Relaxed structures: Pt6GeSi2

Hydrostatic pressure was applied to Pt6GeSi2. The atoms and the lattice relaxed at each pressure.

Pt6GeSi2 (P31m), unstable to distortion according to a learned potential, relaxed in PBEsol (VASP):
{"group": "P31m", "cell": {"a": 6.606, "c": 3.517}, "sites": [["Ge", "1a", 0, 0, 0.4868], ["Pt", "3c", 0, 0.38, 0.485], ["Pt", "3c", 0, 0.7084, 0.9829], ["Si", "2b", "1/3", "2/3", 0.0547]]}

Pt6GeSi2 (P31m), at 2 GPa, relaxed in PBEsol (VASP):
{"group": "P31m", "cell": {"a": 6.593, "c": 3.492}, "sites": [["Ge", "1a", 0, 0, 0.49], ["Pt", "3c", 0, 0.3812, 0.4888], ["Pt", "3c", 0, 0.71, 0.9872], ["Si", "2b", "1/3", "2/3", 0.041]]}

Pt6GeSi2 (P31m), at 4 GPa, relaxed in PBEsol (VASP):
{"group": "P31m", "cell": {"a": 6.582, "c": 3.469}, "sites": [["Ge", "1a", 0, 0, 0.4932], ["Pt", "3c", 0, 0.382, 0.4925], ["Pt", "3c", 0, 0.7111, 0.9914], ["Si", "2b", "1/3", "2/3", 0.0275]]}

Pt6GeSi2 (P31m), at 6 GPa, relaxed in PBEsol (VASP):
{"group": "P31m", "cell": {"a": 6.57, "c": 3.451}, "sites": [["Ge", "1a", 0, 0, 0.4997], ["Pt", "3c", 0, 0.3828, 0.4996], ["Pt", "3c", 0, 0.712, 0.9996], ["Si", "2b", "1/3", "2/3", 0.0013]]}

Pt6GeSi2 (started in P31m), at 6 GPa, relaxed in MS2 (VASP) (doubtful):
{"group": "P-62m", "cell": {"a": 6.566, "c": 3.435}, "sites": [["Ge", "1b", 0, 0, 0.5], ["Pt", "3f", 0, 0.7122, 0], ["Pt", "3g", 0, 0.3833, 0.5], ["Si", "2c", "1/3", "2/3", 0]]}

Pt6GeSi2 (P31m), at 8 GPa, relaxed in PBEsol (VASP):
{"group": "P31m", "cell": {"a": 6.557, "c": 3.438}, "sites": [["Ge", "1a", 0, 0, 0.4999], ["Pt", "3c", 0, 0.3832, 0.4998], ["Pt", "3c", 0, 0.7125, 0.9999], ["Si", "2b", "1/3", "2/3", 0.0005]]}

Pt6GeSi2 (started in P31m), at 8 GPa, relaxed in MS2 (VASP) (doubtful):
{"group": "P-62m", "cell": {"a": 6.555, "c": 3.42}, "sites": [["Ge", "1b", 0, 0, 0.5], ["Pt", "3f", 0, 0.7125, 0], ["Pt", "3g", 0, 0.3836, 0.5], ["Si", "2c", "1/3", "2/3", 0]]}
